Relaxed structures: Mg2ZnO3

Films of Mg2ZnO3 with (001) faces were cut to different thicknesses. Each has the bulk's composition, and bare surfaces. Indices refer to the conventional cell of the ordered crystal (C2/m). On the cubic axes of the simpler crystal in which Mg and Zn aren't told apart, (001) is of the type {210}. The in-plane lattice was held at the bulk's, and all atoms relaxed.

The (001) surface of Mg2ZnO3 (C2/m), 5.7 Å film, relaxed in PBEsol (VASP):
12
Lattice="5.1891 0 0 -1.7238 3.8625 0 0 0 17.717" pbc="T T F"
O -0.574 2.06 6.529
Zn 0.251 0.112 6.601
Mg 3.047 1.36 7.512
O 2.164 3.282 7.546
Mg 0.445 2.514 8.246
O 1.319 0.588 8.296
O 3.855 1.72 9.421
Mg 3.005 3.657 9.471
Mg 2.126 0.949 10.205
O 1.286 2.89 10.171
Zn -0.267 2.197 11.116
O 0.558 0.249 11.188

The (001) surface of Mg2ZnO3 (C2/m), 11.3 Å film, relaxed in PBEsol (VASP):
24
Lattice="5.1891 0 0 -1.7238 3.8625 0 0 0 23.3887" pbc="T T F"
O -0.58 2.057 6.518
Zn 0.244 0.109 6.589
Mg 3.029 1.352 7.501
O 2.138 3.27 7.522
O 1.308 0.584 8.331
Mg 0.421 2.504 8.271
O 3.887 1.735 9.342
Mg 3.031 3.668 9.366
O 1.305 2.898 10.237
Mg 2.175 0.971 10.289
O 0.455 0.203 11.2
Zn -0.42 2.128 11.21
O 2.977 1.329 12.188
Zn 2.129 3.266 12.179
Mg 1.258 0.561 13.1
O 0.404 2.496 13.151
Mg 3.867 1.726 14.023
O 3.011 3.66 14.047
O 2.124 0.948 15.058
Mg 1.288 2.891 15.118
Mg 0.403 0.18 15.888
O -0.429 2.124 15.867
Zn 3.189 1.423 16.8
O 2.289 3.337 16.871

The (001) surface of Mg2ZnO3 (C2/m), 17.0 Å film, relaxed in PBEsol (VASP):
36
Lattice="5.1891 0 0 -1.7238 3.8625 0 0 0 29.0603" pbc="T T F"
O -0.591 2.052 6.515
Zn 0.232 0.104 6.585
Mg 3.018 1.347 7.499
O 2.127 3.265 7.519
O 1.298 0.579 8.33
Mg 0.41 2.499 8.269
O 3.879 1.731 9.337
Mg 3.022 3.665 9.362
O 1.297 2.895 10.238
Mg 2.168 0.968 10.288
O 0.448 0.2 11.202
Zn -0.429 2.125 11.209
O 2.982 1.331 12.181
Zn 2.135 3.269 12.17
Mg 1.255 0.56 13.103
O 0.394 2.492 13.144
Mg 3.86 1.723 14.049
O 3.019 3.663 14.078
O 2.138 0.954 14.982
Mg 1.298 2.895 15.012
O -0.425 2.126 15.917
Mg 0.437 0.195 15.957
Zn 3.022 1.349 16.89
O 2.175 3.287 16.88
O 1.245 0.555 17.858
Zn 0.397 2.493 17.851
O 3.86 1.723 18.823
Mg 2.989 3.65 18.772
Mg 2.135 0.953 19.698
O 1.279 2.887 19.723
O 0.394 0.176 20.73
Mg -0.442 2.119 20.792
O 3.03 1.352 21.541
Mg 2.139 3.27 21.561
Zn 1.46 0.652 22.475
O 0.559 2.566 22.546
